Magnetic moments of Sm3VBi5 (P63/mcm)

The starting structure is that of Pr3TiSb5 (P63/mcm), with Pr replaced by Sm, Ti replaced by V, and Sb replaced by Bi.

Method
VASP relaxed the atoms and the lattice in PBE, with PBE PAW potentials (V_pv, Sm_3, Bi), a 520 eV cutoff, Gaussian smearing of 0.1 eV and 3×3×4 k-points along the computed cell's own vectors. The spins are collinear and spin–orbit coupling is left out, so no moment has an orbital part. An atom's moment is the part within a sphere round it, so the atoms' moments needn't add up to the cell's. In a test, such moments on V to Ni lay typically 0.2 to 0.4 μB from measured ordered moments. In a test, a search of spin orders like the one below ended with antiparallel spins for three in four known antiferromagnets, and with parallel ones for seven in eight ferromagnets.

Computing times, on virtual CPUs of a shared Intel Xeon server
Method | k-points | Work | Runs | Total CPU time
PBE (VASP) | 3×3×4 | 1 cell of 18 atoms, relaxed | 4 | 90 min
A total includes any relaxation, mostly from another method's geometry, and further runs for band edges, spin states, other properties or references, whose cells and meshes can differ.

The 4f electrons of Sm are frozen in the core, as in Sm³⁺, so no computed moment includes theirs. By Hund's rules the free ion has 0.71 μB, from spin and orbit together, and a crystal's field can lower that. The PBE formation energy is against the pure elements, each relaxed by the same method, and has no fitted corrections. In a test on known compounds, such values lay typically 0.05 eV per atom from measured enthalpies, and over 0.18 in one case of ten. It doesn't show whether the crystal is stable against other compounds.

Structure
The crystal is hexagonal (P63/mcm). Its 18-atom cell in JSON:
{"lattice_angstrom": [[9.5293, 0.0, 0.0], [-4.7647, 8.2526, 0.0], [0.0, 0.0, 6.5278]], "species": ["V", "V", "Sm", "Sm", "Sm", "Sm", "Sm", "Sm", "Bi", "Bi", "Bi", "Bi", "Bi", "Bi", "Bi", "Bi", "Bi", "Bi"], "fractional": [[0.0, 0.0, 0.5], [0.0, 0.0, 0.0], [0.0, 0.3814, 0.75], [0.0, 0.6186, 0.25], [0.6186, 0.6186, 0.75], [0.3814, 0.3814, 0.25], [0.3814, 0.0, 0.75], [0.6186, 0.0, 0.25], [0.0, 0.7469, 0.75], [0.0, 0.2531, 0.25], [0.2531, 0.2531, 0.75], [0.7469, 0.7469, 0.25], [0.7469, 0.0, 0.75], [0.2531, 0.0, 0.25], [0.6667, 0.3333, 0.5], [0.3333, 0.6667, 0.5], [0.3333, 0.6667, 0.0], [0.6667, 0.3333, 0.0]]}

Spin moments in μB, without the 4f electrons of Sm, in the same order of atoms:
PBE: 1.87 1.87 −0.04 −0.04 −0.04 −0.04 −0.04 −0.04 −0.10 −0.10 −0.10 −0.10 −0.10 −0.10 −0.05 −0.05 −0.05 −0.05

Results
Property | Method and value
Net spin moment of the 18-atom cell, without the 4f electrons of Sm | PBE gives 2.85 μB
Formation energy | PBE gives −0.526 eV/atom
Volume | PBE gives 28.52 Å³ per atom

In PBE the state given has parallel spins, and no gap or one of under 0.1 eV. Its spins started with sizes of 2.5 μB on V. The crystal was first relaxed from a start with parallel spins, and one other pattern of signs was then tried at that geometry. The first state is the one given. The other had antiparallel spins that cancel, and lay 48 meV per atom of V above it. An order that wasn't tried may lie lower. The relaxation kept the symmetry of the atoms and their starting spins. Any distortions of under 0.02 Å were then averaged out.